Relaxed structures: WMoSSe2Te

In WMoSSe2Te, every Mo atom was replaced by Ti, V, Sn or Hf. Each began in the structure of WMoSSe2Te, and the atoms and the lattice relaxed within its symmetry.

WMoSSe2Te (P3m1), relaxed in rev-vdW-DF2 (VASP):
{"group": "P3m1", "cell": {"a": 3.324, "c": 26.32}, "sites": [["Mo", "1a", 0, 0, 0.5189], ["Mo", "1b", "1/3", "2/3", 0.7571], ["S", "1a", 0, 0, 0.6993], ["S", "1a", 0, 0, 0.8148], ["Se", "1b", "1/3", "2/3", 0.0595], ["Se", "1b", "1/3", "2/3", 0.4555], ["Se", "1b", "1/3", "2/3", 0.5824], ["Se", "1b", "1/3", "2/3", 0.9319], ["Te", "1a", 0, 0, 0.1852], ["Te", "1a", 0, 0, 0.3306], ["W", "1a", 0, 0, 0.9957], ["W", "1b", "1/3", "2/3", 0.2579]]}

WMoSSe2Te (P3m1), relaxed in SCAN+rVV10 (VASP):
{"group": "P3m1", "cell": {"a": 3.307, "c": 26.623}, "sites": [["Mo", "1a", 0, 0, 0.5181], ["Mo", "1b", "1/3", "2/3", 0.7604], ["S", "1a", 0, 0, 0.7036], ["S", "1a", 0, 0, 0.8171], ["Se", "1b", "1/3", "2/3", 0.0576], ["Se", "1b", "1/3", "2/3", 0.4559], ["Se", "1b", "1/3", "2/3", 0.5804], ["Se", "1b", "1/3", "2/3", 0.9333], ["Te", "1a", 0, 0, 0.1847], ["Te", "1a", 0, 0, 0.3263], ["W", "1a", 0, 0, 0.9955], ["W", "1b", "1/3", "2/3", 0.2555]]}

WTiSSe2Te (P3m1), relaxed in r2SCAN+rVV10 (VASP):
{"group": "P3m1", "cell": {"a": 3.415, "c": 26.14}, "sites": [["S", "1a", 0, 0, 0.7012], ["S", "1a", 0, 0, 0.8144], ["Se", "1b", "1/3", "2/3", 0.0574], ["Se", "1b", "1/3", "2/3", 0.457], ["Se", "1b", "1/3", "2/3", 0.5809], ["Se", "1b", "1/3", "2/3", 0.9328], ["Te", "1a", 0, 0, 0.1866], ["Te", "1a", 0, 0, 0.3286], ["Ti", "1a", 0, 0, 0.5193], ["Ti", "1b", "1/3", "2/3", 0.7576], ["W", "1a", 0, 0, 0.9952], ["W", "1b", "1/3", "2/3", 0.2576]]}

WVSSe2Te (P3m1), spin-polarized, relaxed in rev-vdW-DF2 (VASP):
{"group": "P3m1", "cell": {"a": 3.33, "c": 25.771}, "sites": [["S", "1a", 0, 0, 0.6997], ["S", "1a", 0, 0, 0.8112], ["Se", "1b", "1/3", "2/3", 0.0574], ["Se", "1b", "1/3", "2/3", 0.4601], ["Se", "1b", "1/3", "2/3", 0.5835], ["Se", "1b", "1/3", "2/3", 0.9273], ["Te", "1a", 0, 0, 0.1855], ["Te", "1a", 0, 0, 0.3343], ["V", "1a", 0, 0, 0.5221], ["V", "1b", "1/3", "2/3", 0.7553], ["W", "1a", 0, 0, 0.9924], ["W", "1b", "1/3", "2/3", 0.2598]]}

WVSSe2Te (P3m1), spin-polarized, relaxed in r2SCAN+rVV10 (VASP):
{"group": "P3m1", "cell": {"a": 3.346, "c": 26.161}, "sites": [["S", "1a", 0, 0, 0.7014], ["S", "1a", 0, 0, 0.8115], ["Se", "1b", "1/3", "2/3", 0.0567], ["Se", "1b", "1/3", "2/3", 0.4605], ["Se", "1b", "1/3", "2/3", 0.5814], ["Se", "1b", "1/3", "2/3", 0.9304], ["Te", "1a", 0, 0, 0.1864], ["Te", "1a", 0, 0, 0.3307], ["V", "1a", 0, 0, 0.5211], ["V", "1b", "1/3", "2/3", 0.7565], ["W", "1a", 0, 0, 0.9935], ["W", "1b", "1/3", "2/3", 0.2585]]}

WSnSSe2Te (P3m1), unstable to distortion according to a learned potential, relaxed in r2SCAN+rVV10 (VASP):
{"group": "P3m1", "cell": {"a": 3.545, "c": 26.083}, "sites": [["S", "1a", 0, 0, 0.6972], ["S", "1a", 0, 0, 0.8206], ["Se", "1b", "1/3", "2/3", 0.0587], ["Se", "1b", "1/3", "2/3", 0.4499], ["Se", "1b", "1/3", "2/3", 0.5839], ["Se", "1b", "1/3", "2/3", 0.9368], ["Sn", "1a", 0, 0, 0.5171], ["Sn", "1b", "1/3", "2/3", 0.7589], ["Te", "1a", 0, 0, 0.1868], ["Te", "1a", 0, 0, 0.3249], ["W", "1a", 0, 0, 0.9978], ["W", "1b", "1/3", "2/3", 0.2558]]}

WHfSSe2Te (P3m1), relaxed in r2SCAN+rVV10 (VASP):
{"group": "P3m1", "cell": {"a": 3.504, "c": 26.356}, "sites": [["Hf", "1a", 0, 0, 0.5164], ["Hf", "1b", "1/3", "2/3", 0.7598], ["S", "1a", 0, 0, 0.7009], ["S", "1a", 0, 0, 0.8191], ["Se", "1b", "1/3", "2/3", 0.0591], ["Se", "1b", "1/3", "2/3", 0.4516], ["Se", "1b", "1/3", "2/3", 0.5807], ["Se", "1b", "1/3", "2/3", 0.9376], ["Te", "1a", 0, 0, 0.1861], ["Te", "1a", 0, 0, 0.3241], ["W", "1a", 0, 0, 0.9984], ["W", "1b", "1/3", "2/3", 0.255]]}

WHfSSe2Te (P3m1), relaxed in SCAN+rVV10 (VASP):
{"group": "P3m1", "cell": {"a": 3.483, "c": 26.373}, "sites": [["Hf", "1a", 0, 0, 0.5158], ["Hf", "1b", "1/3", "2/3", 0.7604], ["S", "1a", 0, 0, 0.7016], ["S", "1a", 0, 0, 0.8196], ["Se", "1b", "1/3", "2/3", 0.0599], ["Se", "1b", "1/3", "2/3", 0.451], ["Se", "1b", "1/3", "2/3", 0.5799], ["Se", "1b", "1/3", "2/3", 0.9389], ["Te", "1a", 0, 0, 0.1854], ["Te", "1a", 0, 0, 0.3226], ["W", "1a", 0, 0, 0.9995], ["W", "1b", "1/3", "2/3", 0.2539]]}

WVSSe2Te (P3m1), held on the lattice of WMoSSe2Te, spin-polarized, relaxed in rev-vdW-DF2 (VASP):
{"group": "P3m1", "cell": {"a": 3.324, "c": 26.32}, "sites": [["S", "1a", 0, 0, 0.7007], ["S", "1a", 0, 0, 0.8105], ["Se", "1b", "1/3", "2/3", 0.0566], ["Se", "1b", "1/3", "2/3", 0.4608], ["Se", "1b", "1/3", "2/3", 0.5822], ["Se", "1b", "1/3", "2/3", 0.9289], ["Te", "1a", 0, 0, 0.1866], ["Te", "1a", 0, 0, 0.3328], ["V", "1a", 0, 0, 0.5218], ["V", "1b", "1/3", "2/3", 0.7555], ["W", "1a", 0, 0, 0.9928], ["W", "1b", "1/3", "2/3", 0.2596]]}

WVSSe2Te (P3m1), held on the lattice of WMoSSe2Te, spin-polarized, relaxed in r2SCAN+rVV10 (VASP):
{"group": "P3m1", "cell": {"a": 3.328, "c": 26.518}, "sites": [["S", "1a", 0, 0, 0.7018], ["S", "1a", 0, 0, 0.8109], ["Se", "1b", "1/3", "2/3", 0.0565], ["Se", "1b", "1/3", "2/3", 0.4608], ["Se", "1b", "1/3", "2/3", 0.5805], ["Se", "1b", "1/3", "2/3", 0.9313], ["Te", "1a", 0, 0, 0.187], ["Te", "1a", 0, 0, 0.3302], ["V", "1a", 0, 0, 0.5208], ["V", "1b", "1/3", "2/3", 0.7563], ["W", "1a", 0, 0, 0.9939], ["W", "1b", "1/3", "2/3", 0.2586]]}
